Relaxed structures: V3Pt

In V3Pt, one V atom in 24 was replaced by Co, Ru or Pd. All runs used one cell of 32 atoms, in which the atoms and the lattice relaxed.

Co substituting for V in V3Pt (Pm-3n), 1 in 24, relaxed in r2SCAN:
{"group": "I-4m2", "cell": {"a": 9.536, "c": 9.558}, "sites": [["Co", "2d", 0, 0.5, 0.75], ["Pt", "8i", 0, 0.249, 0.8776], ["Pt", "8i", 0, 0.2491, 0.3768], ["V", "2a", 0, 0, 0], ["V", "2b", 0, 0, 0.5], ["V", "2c", 0, 0.5, 0.25], ["V", "4e", 0, 0, 0.2505], ["V", "4f", 0, 0.5, 0.0014], ["V", "16j", 0.124, 0.2526, 0.628], ["V", "16j", 0.126, 0.2516, 0.1273]]}

Co substituting for V in V3Pt (Pm-3n), 1 in 24, relaxed in PBEsol:
{"group": "I-4m2", "cell": {"a": 9.481, "c": 9.499}, "sites": [["Co", "2d", 0, 0.5, 0.75], ["Pt", "8i", 0, 0.2487, 0.3765], ["Pt", "8i", 0, 0.2488, 0.8772], ["V", "2a", 0, 0, 0], ["V", "2b", 0, 0, 0.5], ["V", "2c", 0, 0.5, 0.25], ["V", "4e", 0, 0, 0.2503], ["V", "4f", 0, 0.5, 0.0019], ["V", "16j", 0.124, 0.2529, 0.628], ["V", "16j", 0.126, 0.2516, 0.1273]]}

Co substituting for V in V3Pt (Pm-3n), 1 in 24, relaxed in HSE06:
{"group": "I-4m2", "cell": {"a": 9.492, "c": 9.515}, "sites": [["Co", "2d", 0, 0.5, 0.75], ["Pt", "8i", 0, 0.2494, 0.8782], ["Pt", "8i", 0, 0.25, 0.377], ["V", "2a", 0, 0, 0], ["V", "2b", 0, 0, 0.5], ["V", "2c", 0, 0.5, 0.25], ["V", "4e", 0, 0, 0.2516], ["V", "4f", 0, 0.5, 0.0001], ["V", "16j", 0.1238, 0.252, 0.6281], ["V", "16j", 0.1258, 0.252, 0.1269]]}

Co substituting for V in V3Pt (Pm-3n), 1 in 24, relaxed in HSEsol:
{"group": "I-4m2", "cell": {"a": 9.421, "c": 9.451}, "sites": [["Co", "2d", 0, 0.5, 0.75], ["Pt", "8i", 0, 0.2495, 0.8784], ["Pt", "8i", 0, 0.25, 0.3772], ["V", "2a", 0, 0, 0], ["V", "2b", 0, 0, 0.5], ["V", "2c", 0, 0.5, 0.25], ["V", "4e", 0, 0, 0.2513], ["V", "4f", 0, 0.5, 0.0013], ["V", "16j", 0.1235, 0.2518, 0.6284], ["V", "16j", 0.1258, 0.2514, 0.1274]]}

Ru substituting for V in V3Pt (Pm-3n), 1 in 24, relaxed in r2SCAN:
{"group": "I-4m2", "cell": {"a": 9.564, "c": 9.58}, "sites": [["Pt", "8i", 0, 0.2445, 0.8802], ["Pt", "8i", 0, 0.2495, 0.3769], ["Ru", "2d", 0, 0.5, 0.75], ["V", "2a", 0, 0, 0], ["V", "2b", 0, 0, 0.5], ["V", "2c", 0, 0.5, 0.25], ["V", "4e", 0, 0, 0.251], ["V", "4f", 0, 0.5, 0.0015], ["V", "16j", 0.1245, 0.252, 0.6274], ["V", "16j", 0.1261, 0.252, 0.1279]]}

Ru substituting for V in V3Pt (Pm-3n), 1 in 24, relaxed in PBEsol:
{"group": "I-4m2", "cell": {"a": 9.507, "c": 9.524}, "sites": [["Pt", "8i", 0, 0.2445, 0.8795], ["Pt", "8i", 0, 0.2491, 0.3765], ["Ru", "2d", 0, 0.5, 0.75], ["V", "2a", 0, 0, 0], ["V", "2b", 0, 0, 0.5], ["V", "2c", 0, 0.5, 0.25], ["V", "4e", 0, 0, 0.2507], ["V", "4f", 0, 0.5, 0.0021], ["V", "16j", 0.1247, 0.2524, 0.6272], ["V", "16j", 0.1258, 0.252, 0.1278]]}

Ru substituting for V in V3Pt (Pm-3n), 1 in 24, relaxed in HSE06:
{"group": "I-4m2", "cell": {"a": 9.525, "c": 9.54}, "sites": [["Pt", "8i", 0, 0.2451, 0.8808], ["Pt", "8i", 0, 0.2502, 0.3774], ["Ru", "2d", 0, 0.5, 0.75], ["V", "2a", 0, 0, 0], ["V", "2b", 0, 0, 0.5], ["V", "2c", 0, 0.5, 0.25], ["V", "4e", 0, 0, 0.2519], ["V", "4f", 0, 0.5, 0.0018], ["V", "16j", 0.1242, 0.2515, 0.6279], ["V", "16j", 0.1266, 0.2518, 0.1276]]}

Ru substituting for V in V3Pt (Pm-3n), 1 in 24, relaxed in HSEsol:
{"group": "I-4m2", "cell": {"a": 9.452, "c": 9.473}, "sites": [["Pt", "8i", 0, 0.2452, 0.8811], ["Pt", "8i", 0, 0.2502, 0.3775], ["Ru", "2d", 0, 0.5, 0.75], ["V", "2a", 0, 0, 0], ["V", "2b", 0, 0, 0.5], ["V", "2c", 0, 0.5, 0.25], ["V", "4e", 0, 0, 0.2518], ["V", "4f", 0, 0.5, 0.0028], ["V", "16j", 0.1238, 0.2515, 0.628], ["V", "16j", 0.1266, 0.2518, 0.1278]]}

Pd substituting for V in V3Pt (Pm-3n), 1 in 24, relaxed in r2SCAN:
{"group": "I-4m2", "cell": {"a": 9.562, "c": 9.611}, "sites": [["Pd", "2d", 0, 0.5, 0.75], ["Pt", "8i", 0, 0.2448, 0.8797], ["Pt", "8i", 0, 0.2481, 0.376], ["V", "2a", 0, 0, 0], ["V", "2b", 0, 0, 0.5], ["V", "2c", 0, 0.5, 0.25], ["V", "4e", 0, 0, 0.2506], ["V", "4f", 0, 0.5, 0.0127], ["V", "16j", 0.1245, 0.2516, 0.6276], ["V", "16j", 0.1259, 0.252, 0.1276]]}

Pd substituting for V in V3Pt (Pm-3n), 1 in 24, relaxed in PBEsol:
{"group": "I-4m2", "cell": {"a": 9.507, "c": 9.55}, "sites": [["Pd", "2d", 0, 0.5, 0.75], ["Pt", "8i", 0, 0.2448, 0.8793], ["Pt", "8i", 0, 0.2475, 0.3756], ["V", "2a", 0, 0, 0], ["V", "2b", 0, 0, 0.5], ["V", "2c", 0, 0.5, 0.25], ["V", "4e", 0, 0, 0.2503], ["V", "4f", 0, 0.5, 0.0127], ["V", "16j", 0.1243, 0.252, 0.6274], ["V", "16j", 0.1261, 0.2521, 0.1276]]}

Pd substituting for V in V3Pt (Pm-3n), 1 in 24, relaxed in HSE06:
{"group": "I-4m2", "cell": {"a": 9.511, "c": 9.579}, "sites": [["Pd", "2d", 0, 0.5, 0.75], ["Pt", "8i", 0, 0.2454, 0.8805], ["Pt", "8i", 0, 0.2487, 0.3765], ["V", "2a", 0, 0, 0], ["V", "2b", 0, 0, 0.5], ["V", "2c", 0, 0.5, 0.25], ["V", "4e", 0, 0, 0.2516], ["V", "4f", 0, 0.5, 0.0156], ["V", "16j", 0.1241, 0.2518, 0.6281], ["V", "16j", 0.1255, 0.2515, 0.1271]]}
